Relaxed structures: HfZrTiS6

The amount of Cl in a sheet of HfZrTiS6 was varied, by putting it in place of one S atom (next to 2 Hf and 1 Zr) in cells of 45, 27 and 18 atoms. In each cell the atoms and the in-plane lattice relaxed.

A sheet of HfZrTiS6, relaxed in r2SCAN:
9
Lattice="9.5018 0.0006 0 -0.6811 3.532 0 0 0 15.9622" pbc="T T F"
S 0.673 1.961 6.517
S 4.167 0.804 6.57
S 6.698 3.123 6.584
Hf 8.777 3.524 7.945
Ti 6.113 1.179 7.98
Zr 2.75 2.362 8.013
S 1.999 0.385 9.444
S 8.072 1.556 9.379
S 4.856 2.768 9.377

A sheet of HfZrTiS6, relaxed in PBEsol:
9
Lattice="9.3509 0 0 -0.6705 3.477 0 0 0 15.9622" pbc="T T F"
S 0.666 1.932 6.503
S 4.1 0.791 6.558
S 6.584 3.073 6.572
Hf 8.639 3.469 7.945
Ti 6.018 1.16 7.979
Zr 2.711 2.326 8.015
S 7.939 1.531 9.394
S 4.783 2.725 9.388
S 1.963 0.379 9.458

A sheet of HfZrTiS6, relaxed in r2SCAN+rVV10:
9
Lattice="9.4656 0.0006 0 -0.6785 3.5184 0 0 0 15.9622" pbc="T T F"
S 0.669 1.954 6.513
S 4.15 0.8 6.565
S 6.672 3.111 6.581
Hf 8.746 3.511 7.946
Ti 6.092 1.175 7.98
Zr 2.741 2.353 8.012
S 1.989 0.384 9.449
S 8.04 1.55 9.384
S 4.837 2.757 9.382

A sheet of HfZrTiS6, relaxed in HSE06:
9
Lattice="9.478 0.0017 0 -0.679 3.521 0 0 0 15.9622" pbc="T T F"
S 0.678 1.957 6.515
S 4.155 0.801 6.577
S 6.668 3.112 6.587
Hf 8.761 3.515 7.942
Ti 6.102 1.177 7.979
Zr 2.751 2.357 8.017
S 1.995 0.385 9.443
S 8.038 1.55 9.377
S 4.846 2.761 9.374

Cl substituting for S (next to 2 Hf and 1 Zr) in a sheet of HfZrTiS6, 3.33% Cl, spin-polarized, relaxed in r2SCAN:
45
Lattice="7.4872 10.6053 0 -10.8938 7.0608 0 0 0 15.9622" pbc="T T F"
Cl 0.66 1.96 6.527
S -0.004 5.456 6.53
S -3.486 6.657 6.548
S -0.677 9.025 6.484
S -1.36 12.57 6.484
S -4.849 13.724 6.548
S -2.063 16.132 6.53
S -2.769 3.134 6.581
S -6.042 4.329 6.563
S -6.742 7.885 6.597
S 2.807 7.873 6.563
S -4.185 10.187 6.575
S 5.401 10.2 6.581
S -7.414 11.373 6.597
S 2.13 11.405 6.561
Hf -1.394 7.072 7.899
Ti -4.692 8.145 7.924
Hf -2.12 10.585 7.887
Ti -5.415 11.894 7.924
Hf -2.752 14.116 7.899
Hf -0.795 3.596 8.043
Ti -4.118 4.606 7.975
Zr -7.443 5.9 8.036
Zr 2.09 5.894 8.036
Ti 4.696 8.331 7.975
Zr 1.382 9.442 8.011
Hf 7.405 10.505 8.043
Ti 4.086 11.782 7.962
Zr 0.706 12.948 8.011
Zr -7.935 9.464 8.177
S -2.787 8.615 9.346
S -3.472 12.166 9.346
S -1.422 1.558 9.386
S 1.318 3.903 9.442
S -2.129 5.116 9.396
S -5.338 6.296 9.369
S 4.192 6.309 9.369
S -8.9 7.461 9.442
S 0.619 7.455 9.428
S -5.944 9.848 9.425
S 3.474 9.823 9.395
S -0.066 10.981 9.421
S 2.79 13.372 9.395
S -0.741 14.509 9.428
S -4.162 15.659 9.396

Cl substituting for S (next to 2 Hf and 1 Zr) in a sheet of HfZrTiS6, 3.33% Cl, spin-polarized, relaxed in PBEsol:
45
Lattice="7.3494 10.4124 0 -10.6942 6.9331 0 0 0 15.9622" pbc="T T F"
Cl 0.653 1.925 6.527
S -5.928 4.266 6.538
S -0.011 5.356 6.514
S -3.435 6.533 6.54
S 2.764 7.717 6.538
S -0.652 8.862 6.464
S -4.099 10.004 6.537
S 2.106 11.2 6.537
S -1.324 12.345 6.464
S -4.773 13.473 6.54
S -2.032 15.838 6.514
S -2.739 3.072 6.581
S -6.621 7.751 6.569
S 5.28 10.011 6.581
S -7.278 11.157 6.569
Hf -1.371 6.954 7.911
Ti -4.624 8.063 7.93
Hf -2.049 10.399 7.896
Ti -5.308 11.61 7.93
Hf -2.7 13.849 7.911
Hf -0.796 3.528 8.049
Ti -4.058 4.623 7.975
Zr -7.321 5.797 8.02
Zr 2.04 5.778 8.02
Ti 4.633 8.081 7.975
Zr 1.38 9.266 8.007
Hf 7.253 10.311 8.049
Ti 4.006 11.567 7.965
Zr 0.713 12.726 8.007
Zr -7.83 9.285 8.149
S -1.405 1.528 9.418
S -2.101 5.041 9.423
S -5.238 6.185 9.385
S 4.118 6.192 9.385
S 0.615 7.32 9.446
S -2.743 8.473 9.371
S -5.839 9.668 9.43
S 3.437 9.654 9.39
S -0.052 10.784 9.437
S -3.41 11.929 9.371
S 2.767 13.131 9.39
S -0.721 14.248 9.446
S -4.09 15.354 9.423
S 1.289 3.833 9.465
S -8.741 7.323 9.465

Cl substituting for S (next to 2 Hf and 1 Zr) in a sheet of HfZrTiS6, 3.33% Cl, spin-polarized, relaxed in r2SCAN+rVV10:
45
Lattice="7.4564 10.5609 0 -10.8488 7.0311 0 0 0 15.9622" pbc="T T F"
Cl 0.662 1.952 6.529
S -0.004 5.432 6.526
S -3.472 6.628 6.544
S -0.673 8.987 6.478
S -1.354 12.517 6.478
S -4.83 13.667 6.544
S -2.055 16.066 6.526
S -2.756 3.119 6.578
S -6.016 4.312 6.556
S 2.796 7.839 6.556
S -6.716 7.853 6.591
S -4.168 10.144 6.569
S 5.38 10.159 6.578
S -7.385 11.323 6.591
S 2.124 11.357 6.555
Hf -1.389 7.043 7.899
Ti -4.676 8.118 7.926
Hf -2.107 10.541 7.887
Ti -5.393 11.836 7.926
Hf -2.741 14.056 7.899
Hf -0.791 3.579 8.045
Ti -4.099 4.598 7.973
Zr -7.414 5.874 8.033
Zr 2.08 5.87 8.033
Ti 4.682 8.287 7.973
Zr 1.379 9.402 8.01
Hf 7.375 10.463 8.045
Ti 4.069 11.732 7.963
Zr 0.706 12.895 8.01
Zr -7.911 9.422 8.175
S -1.418 1.551 9.394
S -2.121 5.096 9.401
S -5.316 6.27 9.374
S 4.175 6.283 9.374
S 0.615 7.423 9.433
S -2.775 8.58 9.35
S -5.92 9.806 9.426
S 3.462 9.783 9.397
S -0.067 10.935 9.426
S -3.457 12.114 9.35
S 2.78 13.316 9.397
S -0.739 14.448 9.433
S -4.145 15.591 9.401
S 1.311 3.888 9.45
S -8.864 7.428 9.45

Cl substituting for S (next to 2 Hf and 1 Zr) in a sheet of HfZrTiS6, 3.33% Cl, spin-polarized, relaxed in HSE06:
45
Lattice="7.4662 10.5929 0 -10.8697 7.0572 0 0 0 15.9622" pbc="T T F"
Cl 0.662 1.958 6.53
S 0.009 5.456 6.532
S -0.67 9.016 6.479
S -1.354 12.561 6.479
S -2.047 16.118 6.532
S -2.773 3.178 6.578
S -6.027 4.331 6.572
S -3.498 6.658 6.556
S -6.729 7.883 6.606
S 2.802 7.861 6.572
S 5.393 10.142 6.578
S -4.187 10.176 6.569
S -7.399 11.36 6.606
S 2.104 11.39 6.564
S -4.856 13.699 6.556
Hf -1.392 7.068 7.895
Ti -4.688 8.152 7.922
Hf -2.111 10.577 7.88
Ti -5.405 11.869 7.922
Hf -2.748 14.102 7.895
Hf -0.8 3.592 8.041
Ti -4.111 4.593 7.976
Zr -7.429 5.898 8.044
Zr 2.082 5.886 8.044
Ti 4.677 8.331 7.976
Zr 1.381 9.434 8.008
Hf 7.378 10.491 8.041
Ti 4.067 11.768 7.974
Zr 0.705 12.936 8.008
Zr -7.92 9.457 8.18
S -2.791 8.611 9.339
S -3.473 12.148 9.339
S -1.407 1.559 9.391
S 1.324 3.901 9.443
S -2.135 5.117 9.393
S -5.314 6.302 9.357
S 4.196 6.297 9.357
S 0.616 7.446 9.425
S -8.871 7.458 9.443
S -5.924 9.841 9.419
S 3.464 9.761 9.399
S -0.064 10.971 9.417
S 2.761 13.407 9.399
S -0.744 14.497 9.425
S -4.164 15.636 9.393

Cl substituting for S (next to 2 Hf and 1 Zr) in a sheet of HfZrTiS6, 5.56% Cl, spin-polarized, relaxed in r2SCAN:
27
Lattice="8.1701 7.0699 0 -10.2132 3.525 0 0 0 15.9622" pbc="T T F"
Cl 0.662 1.959 6.501
S -0.006 5.455 6.513
S -3.492 6.653 6.549
S -0.701 9.06 6.513
S -2.777 3.116 6.575
S 3.475 4.306 6.564
S -6.067 4.351 6.564
S 6.07 6.676 6.575
S 2.806 7.867 6.561
Ti -4.073 4.671 7.914
Ti 5.446 4.751 7.914
Hf -1.407 7.055 7.869
Zr -6.763 2.357 8.023
Hf -0.799 3.591 8.029
Zr 2.088 5.899 8.023
Ti 4.746 8.241 7.989
Hf -2.13 10.496 8.029
Zr -7.3 5.918 8.137
S -1.41 1.56 9.38
S -4.669 2.765 9.373
S -8.225 3.927 9.429
S 1.314 3.898 9.429
S -2.122 5.121 9.39
S -5.285 6.307 9.406
S 4.183 6.298 9.373
S 0.623 7.446 9.419
S -2.79 8.584 9.39

Cl substituting for S (next to 2 Hf and 1 Zr) in a sheet of HfZrTiS6, 5.56% Cl, spin-polarized, relaxed in PBEsol:
27
Lattice="8.0321 6.9497 0 -10.0404 3.4648 0 0 0 15.9622" pbc="T T F"
Cl 0.657 1.927 6.491
S 0.007 5.362 6.496
S -3.437 6.539 6.527
S -0.678 8.911 6.496
S -2.74 3.061 6.561
S 3.42 4.232 6.553
S -5.962 4.279 6.553
S 5.957 6.561 6.561
S 2.768 7.735 6.552
Ti -4.003 4.601 7.91
Ti 5.357 4.662 7.91
Hf -1.381 6.935 7.869
Zr -6.648 2.316 8.025
Hf -0.78 3.524 8.023
Zr 2.053 5.799 8.025
Ti 4.661 8.1 7.999
Hf -2.091 10.325 8.023
Zr -7.189 5.815 8.131
S -1.39 1.532 9.399
S -4.581 2.724 9.388
S -2.099 5.037 9.399
S -5.192 6.2 9.414
S 4.123 6.189 9.388
S 0.609 7.319 9.438
S -2.753 8.43 9.399
S 1.286 3.833 9.451
S -8.091 3.857 9.451

Cl substituting for S (next to 2 Hf and 1 Zr) in a sheet of HfZrTiS6, 5.56% Cl, spin-polarized, relaxed in r2SCAN+rVV10:
27
Lattice="8.1332 7.0386 0 -10.1673 3.5097 0 0 0 15.9622" pbc="T T F"
Cl 0.661 1.951 6.5
S -0.004 5.431 6.508
S -3.475 6.624 6.543
S -0.697 9.021 6.508
S -2.764 3.102 6.57
S -6.04 4.332 6.558
S 3.459 4.287 6.558
S 6.043 6.647 6.57
S 2.795 7.833 6.556
Ti -4.055 4.656 7.914
Ti 5.422 4.725 7.914
Hf -1.399 7.024 7.871
Zr -6.733 2.347 8.021
Hf -0.794 3.574 8.029
Zr 2.078 5.872 8.021
Ti 4.724 8.205 7.991
Hf -2.12 10.451 8.029
Zr -7.274 5.891 8.132
S -1.404 1.553 9.386
S -4.646 2.754 9.377
S -8.189 3.908 9.436
S 1.306 3.882 9.436
S -2.115 5.099 9.395
S -5.263 6.279 9.409
S 4.166 6.27 9.377
S 0.619 7.413 9.425
S -2.779 8.545 9.395

Cl substituting for S (next to 2 Hf and 1 Zr) in a sheet of HfZrTiS6, 8.33% Cl, spin-polarized, relaxed in PBEsol (doubtful):
18
Lattice="9.3325 0.0011 0 -1.3375 6.9333 0 0 0 15.9622" pbc="T T F"
S 4.068 0.803 6.542
Cl 0.656 1.924 6.464
S 6.596 3.066 6.545
S 3.408 4.233 6.528
S -0.032 5.389 6.508
S 5.929 6.539 6.529
Ti 6.028 1.13 7.939
Ti 5.298 4.653 7.926
Hf 8.542 3.507 7.994
Zr 2.036 5.785 8.013
Hf 7.921 6.863 8
Zr 2.839 2.34 8.105
S 7.94 1.528 9.392
S 4.818 2.729 9.423
S 1.279 3.821 9.433
S 7.243 4.997 9.448
S 4.107 6.18 9.383
S 1.944 0.39 9.451

Cl substituting for S (next to 2 Hf and 1 Zr) in a sheet of HfZrTiS6, 8.33% Cl, spin-polarized, relaxed in r2SCAN+rVV10 (doubtful):
18
Lattice="9.4609 0.0033 0 -1.3543 7.0226 0 0 0 15.9622" pbc="T T F"
S 4.119 0.813 6.549
Cl 0.656 1.946 6.472
S 3.451 4.287 6.535
S -0.039 5.458 6.521
S 6.021 6.627 6.542
S 6.697 3.108 6.556
Ti 6.113 1.145 7.937
Ti 5.37 4.715 7.925
Hf 8.658 3.557 7.997
Zr 2.066 5.861 8.011
Hf 8.03 6.948 8.005
Zr 2.885 2.373 8.11
S 1.972 0.397 9.435
S 8.059 1.552 9.379
S 4.878 2.764 9.416
S 1.299 3.871 9.418
S 7.354 5.065 9.44
S 4.157 6.261 9.373
